Magnetic moments of Ba2GdRuO6 (C2/m)

The starting structure is Materials Project mp-2646935.

Method
VASP relaxed the atoms and the lattice in PBE+U, with PBE PAW potentials (O, Ru_pv, Ba_sv_GW, Gd), a 520 eV cutoff, Gaussian smearing of 0.05 eV, U = 6 eV on Gd f and 5×4×3 k-points along the computed cell's own vectors. The spins are collinear and spin–orbit coupling is left out, so no moment has an orbital part. An atom's moment is the part within a sphere round it, so the atoms' moments needn't add up to the cell's. In a test, a search of spin orders like the one below ended with antiparallel spins for three in four known antiferromagnets, and with parallel ones for seven in eight ferromagnets.

Computing times, on virtual CPUs of a shared Intel Xeon server
Method | k-points | Work | Runs | Total CPU time
PBE+U (VASP) | 5×4×3 | 1 cell of 20 atoms, relaxed | 13 | 32 h
A total includes any relaxation, mostly from another method's geometry, and further runs for band edges, spin states, other properties or references, whose cells and meshes can differ.

The PBE+U formation energy is against the pure elements, each relaxed by the same method. It includes the fitted corrections of Wang et al. (2021) that the Materials Project uses: −0.687 eV for each O. In a test on known compounds, such values lay typically 0.05 eV per atom from measured enthalpies, and over 0.18 in one case of ten. It doesn't show whether the crystal is stable against other compounds.

Structure
The crystal is monoclinic (C2/m). Its 20-atom cell in fractional coordinates:
a, b, c = 6.001, 5.983, 10.369 Å; α, β, γ = 90°, 125.46°, 90°
O 0.703 0.5 0.7323
O 0.297 0 0.7677
O 0.297 0.5 0.2677
O 0.703 0 0.2323
O 0.2531 0.7328 0.4849
O 0.7469 0.2328 0.0151
O 0.7469 0.2672 0.5151
O 0.2531 0.7672 0.9849
O 0.2531 0.2328 0.9849
O 0.7469 0.7328 0.5151
O 0.7469 0.7672 0.0151
O 0.2531 0.2672 0.4849
Ru 0.5 0 0
Ru 0.5 0.5 0.5
Ba 0.7503 0.5 0.2495
Ba 0.2497 0 0.2505
Ba 0.7503 0 0.7495
Ba 0.2497 0.5 0.7505
Gd 0 0 0.5
Gd 0 0.5 0

Spin moments in μB, in the same order of atoms:
PBE+U: −0.10 0.10 −0.10 0.10 −0.09 0.09 −0.09 0.09 0.09 −0.09 0.09 −0.09 1.88 −1.88 0.00 0.00 0.00 0.00 −6.84 6.84

Results
Property | Method and value
Net spin moment of the 20-atom cell | PBE+U gives 0.00 μB
Formation energy | PBE+U gives −2.858 eV/atom
Volume | PBE+U gives 15.16 Å³ per atom

In PBE+U the state given has antiparallel spins that cancel, and a gap at the computed k-points. Its spins started with sizes of 2 μB on Ru and 7 μB on Gd. The crystal was first relaxed from a start with parallel spins, and two other patterns of signs were then tried at that geometry. The lower lay 40 meV per atom of Gd or Ru below the first state, so it was relaxed in its turn and is the one given. The first had parallel spins, with a net moment of 20.00 μB for this cell. An order that wasn't tried may lie lower. The relaxation kept the symmetry of the atoms and their starting spins. Any distortions of under 0.02 Å were then averaged out. The crystal started in the space group P21/c and ended in C2/m. That change may belong to this one state at 0 K, and need not be seen in a sample.